Crystal record: NaYSbBr (R3m)

NaYSbBr was modelled from NaYAsBr (R3m; itself made from NaGdS2 by substitution) by replacing As by Sb.

The geometry is from PBE (VASP, 450 eV cutoff) under symmetry constraints. Single-point runs followed with G0W0@PBE (VASP) and rSCAN (GPAW). Values from the machine-learned potential MACE-MPA-0 follow a separate relaxation.

Computing times, on virtual CPUs of a shared server
Method | k-points | One run
PBE (VASP) | 8×8×8 | not given
rSCAN (GPAW) | 8×8×8 | 6.4 min on 6 CPUs
HSE06@PBE (GPAW) | 5×5×5 | 12 min on 2 CPUs
G0W0@PBE (VASP) | 4×4×4 | not given
MACE-MPA-0 | n/a | under 1 s on 1 CPU
One run is the wall time to compute the 4-atom cell from scratch, at fixed geometry with those k-points, plus any analysis of its bands, orbitals and charges, which differs between methods.

The G0W0@PBE gap is rough, as its k-mesh is coarse. The formation energy's elemental references include the Br2 molecule.

The crystal is trigonal, R3m (No. 160, hexagonal axes), with a = 4.442 Å, c = 22.151 Å. Its sites are Na 3a (0, 0, 0.4898); Sb 3a (0, 0, 0.7440); Br 3a (0, 0, 0.2573); Y 3a (0, 0, 0.0089). Na has 3 Sb at 3.11 Å; Y has 3 Br at 3.18 and 3 Sb at 2.98 Å.

At 0 K, PBE finds no imaginary vibration at the zone centre.

Property | Method and value
Band gap (eV) | PBE gives 1.39, G0W0@PBE gives 2.14, rSCAN gives 1.65
Formation energy (eV/atom) | PBE gives −1.136, MACE-MPA-0 gives −1.159
Volume per atom (Å³) | PBE gives 31.54, MACE-MPA-0 gives 31.36
Bulk modulus (GPa) | PBE gives 20, MACE-MPA-0 gives 24
Harmonic-mean electron mass (m_e) | PBE gives 0.937
Shear modulus (GPa) | PBE gives 9, MACE-MPA-0 gives 11

In PBE the gap is indirect; the valence edge is mainly Y d and Sb p; the conduction edge is mainly Y d. Local-orbital LDA in the program SIESTA disagrees on the volume per atom, giving 28.33 Å³. Local-orbital PBE in the program CP2K has no result, as it failed a test of convergence.